Relaxed structures: WRuCu2Al6

Films of WRuCu2Al6 with (010) faces were cut to different thicknesses. Each has the bulk's composition, and bare surfaces. Indices refer to the conventional cell of the ordered crystal (Amm2). The in-plane lattice was held at the bulk's, and all atoms relaxed.

The (010) surface of WRuCu2Al6 (Amm2), 4.3 Å film, relaxed in r2SCAN:
20
Lattice="4.3121 0 0 0 15.177 0 0 0 15.1369" pbc="T T F"
Al 0 10.145 5.894
Al 2.156 11.654 5.984
Al 2.156 0.565 6.208
Cu 0 12.928 6.312
Al 0 4.864 6.372
Al 2.156 3.329 6.629
Cu 0 2.103 6.696
Al 0 7.572 6.694
Ru 2.156 9.072 6.689
W 2.156 6.064 7.39
W 2.156 13.653 7.747
Ru 2.156 1.484 8.448
Cu 0 9.691 8.441
Al 0 15.16 8.443
Al 2.156 10.917 8.508
Cu 0 5.34 8.825
Al 0 12.453 8.765
Al 2.156 8.153 8.929
Al 0 2.557 9.243
Al 2.156 4.066 9.153

The (010) surface of WRuCu2Al6 (Amm2), 4.3 Å film, relaxed in PBEsol:
20
Lattice="4.3125 0 0 0 15.1483 0 0 0 15.1369" pbc="T T F"
Al 0 10.149 5.942
Al 2.156 11.655 6.006
Al 2.156 0.53 6.192
Al 0 4.845 6.346
Cu 0 12.945 6.351
Al 2.156 3.311 6.616
Cu 0 2.073 6.677
Al 0 7.554 6.692
Ru 2.156 9.053 6.71
W 2.156 6.053 7.359
W 2.156 13.627 7.778
Ru 2.156 1.479 8.427
Al 0 15.128 8.445
Cu 0 9.647 8.46
Al 2.156 10.885 8.521
Cu 0 5.371 8.786
Al 0 12.419 8.791
Al 2.156 8.104 8.945
Al 2.156 4.081 9.131
Al 0 2.574 9.194

The (010) surface of WRuCu2Al6 (Amm2), 6.4 Å film, relaxed in r2SCAN:
30
Lattice="4.3121 0 0 0 15.177 0 0 0 17.2738" pbc="T T F"
Al 0 10.454 6.166
Al 2.156 2.917 6.427
Al 2.156 12.094 6.408
Cu 0 1.408 6.497
Al 0 4.64 6.474
Al 0 7.734 6.458
Al 2.156 15.153 6.481
Ru 2.156 9.231 6.581
Cu 0 13.654 6.57
W 2.156 6.129 6.859
Ru 2.156 1.467 8.637
Al 0 2.714 8.637
Al 2.156 4.308 8.637
Cu 0 6.059 8.637
Al 2.156 7.973 8.637
Cu 0 9.497 8.637
Al 2.156 10.665 8.637
Al 0 12.206 8.637
W 2.156 13.567 8.637
Al 0 15.135 8.637
W 2.156 6.129 10.415
Ru 2.156 9.231 10.693
Cu 0 13.654 10.704
Cu 0 1.408 10.776
Al 2.156 2.917 10.847
Al 0 4.64 10.8
Al 0 7.734 10.816
Al 2.156 15.153 10.793
Al 2.156 12.094 10.866
Al 0 10.454 11.108

The (010) surface of WRuCu2Al6 (Amm2), 6.4 Å film, relaxed in PBEsol:
30
Lattice="4.3125 0 0 0 15.1483 0 0 0 17.2738" pbc="T T F"
Al 0 10.426 6.151
Al 2.156 2.903 6.414
Al 0 7.709 6.441
Al 2.156 12.074 6.401
Cu 0 1.392 6.493
Al 0 4.653 6.463
Al 2.156 15.121 6.478
Ru 2.156 9.211 6.58
Cu 0 13.632 6.579
W 2.156 6.13 6.887
Ru 2.156 1.454 8.637
Al 0 2.698 8.637
Al 2.156 4.284 8.637
Cu 0 6.063 8.637
Al 2.156 7.975 8.637
Cu 0 9.491 8.637
Al 2.156 10.654 8.637
Al 0 12.182 8.637
W 2.156 13.536 8.637
Al 0 15.107 8.637
W 2.156 6.13 10.387
Ru 2.156 9.211 10.694
Cu 0 13.632 10.695
Cu 0 1.392 10.78
Al 0 4.653 10.811
Al 0 7.709 10.832
Al 2.156 15.121 10.795
Al 2.156 2.903 10.86
Al 2.156 12.074 10.872
Al 0 10.426 11.123

The (010) surface of WRuCu2Al6 (Amm2), 8.5 Å film, relaxed in r2SCAN:
40
Lattice="4.3121 0 0 0 15.177 0 0 0 19.4106" pbc="T T F"
Al 2.156 2.863 6.308
Al 0 10.564 6.291
Al 0 4.695 6.361
Al 0 7.836 6.392
Cu 0 1.212 6.494
Al 2.156 12.12 6.597
Al 2.156 14.982 6.592
Ru 2.156 9.301 6.655
W 2.156 6.235 6.759
Cu 0 13.558 6.759
Al 0 2.752 8.445
Ru 2.156 1.503 8.529
Al 2.156 4.358 8.47
Cu 0 6.092 8.521
Cu 0 9.436 8.611
Al 2.156 7.914 8.675
Al 0 15.17 8.749
Al 2.156 10.603 8.756
Al 0 12.169 8.857
W 2.156 13.585 8.938
W 2.156 5.997 10.473
Al 0 4.581 10.554
Al 2.156 0.326 10.735
Al 2.156 3.015 10.654
Al 0 7.581 10.661
Cu 0 1.847 10.799
Ru 2.156 9.091 10.882
Al 2.156 11.946 10.941
Cu 0 13.68 10.889
Al 0 10.341 10.966
Cu 0 5.969 12.652
W 2.156 13.823 12.652
Ru 2.156 1.712 12.756
Al 2.156 4.531 12.814
Al 2.156 7.394 12.819
Cu 0 8.801 12.917
Al 0 0.248 13.018
Al 0 12.284 13.05
Al 0 2.975 13.12
Al 2.156 10.452 13.103

The (010) surface of WRuCu2Al6 (Amm2), 8.5 Å film, relaxed in PBEsol:
40
Lattice="4.3125 0 0 0 15.1483 0 0 0 19.4106" pbc="T T F"
Al 2.156 2.879 6.284
Al 0 4.762 6.33
Al 0 10.516 6.272
Al 0 7.792 6.374
Cu 0 1.195 6.492
Al 2.156 12.079 6.586
Al 2.156 14.948 6.569
Ru 2.156 9.249 6.67
W 2.156 6.255 6.786
Cu 0 13.531 6.755
Al 0 2.748 8.434
Ru 2.156 1.5 8.495
Al 2.156 4.358 8.467
Cu 0 6.077 8.546
Cu 0 9.426 8.594
Al 2.156 7.902 8.717
Al 0 15.143 8.743
Al 2.156 10.579 8.766
Al 0 12.138 8.845
W 2.156 13.555 8.918
W 2.156 5.981 10.492
Al 2.156 3.004 10.645
Al 0 4.564 10.566
Al 2.156 0.328 10.694
Al 0 7.569 10.668
Cu 0 1.851 10.817
Ru 2.156 9.074 10.916
Al 2.156 11.932 10.943
Cu 0 13.652 10.865
Al 0 10.322 10.976
W 2.156 13.829 12.625
Ru 2.156 1.675 12.74
Cu 0 5.957 12.655
Al 2.156 4.505 12.825
Al 2.156 7.374 12.841
Cu 0 8.769 12.919
Al 0 0.217 13.036
Al 0 2.941 13.139
Al 2.156 10.453 13.126
Al 0 12.336 13.081
